Relaxed structures: Fe3PtNi2

Biaxial strain was applied to Fe3PtNi2 in the (001) plane. Positive strain is tensile. Indices refer to the conventional cell of the ordered crystal (C2/m). On the tetragonal axes of the simpler crystal in which Ni and Pt aren't told apart, (001) is of the type {111}. The atoms and the rest of the lattice relaxed, so that the only stress is the imposed one.

Fe3PtNi2 (C2/m), +1% biaxial strain in the (001) plane, spin-polarized, relaxed in PBE (VASP):
{"group": "C2/m", "cell": {"a": 8.299, "b": 3.678, "c": 5.159, "beta": 109.74}, "sites": [["Fe", "2c", 0, 0, 0.5], ["Fe", "4i", 0.1654, 0.5, 0.8229], ["Ni", "4i", 0.1711, 0.5, 0.3409], ["Pt", "2a", 0, 0, 0]]}

Fe3PtNi2 (C2/m), +2% biaxial strain in the (001) plane, spin-polarized, relaxed in PBE (VASP):
{"group": "C2/m", "cell": {"a": 8.382, "b": 3.715, "c": 5.134, "beta": 110.59}, "sites": [["Fe", "2c", 0, 0, 0.5], ["Fe", "4i", 0.1652, 0.5, 0.8239], ["Ni", "4i", 0.1715, 0.5, 0.3409], ["Pt", "2a", 0, 0, 0]]}

Fe3PtNi2 (C2/m), +3% biaxial strain in the (001) plane, spin-polarized, relaxed in PBE (VASP):
{"group": "C2/m", "cell": {"a": 8.464, "b": 3.751, "c": 5.112, "beta": 111.56}, "sites": [["Fe", "2c", 0, 0, 0.5], ["Fe", "4i", 0.165, 0.5, 0.8249], ["Ni", "4i", 0.172, 0.5, 0.341], ["Pt", "2a", 0, 0, 0]]}

Fe3PtNi2 (C2/m), +3% biaxial strain in the (001) plane, other dimensions held, spin-polarized, relaxed in PBE (VASP):
{"group": "C2/m", "cell": {"a": 8.464, "b": 3.751, "c": 5.205, "beta": 109.49}, "sites": [["Fe", "2c", 0, 0, 0.5], ["Fe", "4i", 0.1658, 0.5, 0.8234], ["Ni", "4i", 0.1708, 0.5, 0.3401], ["Pt", "2a", 0, 0, 0]]}
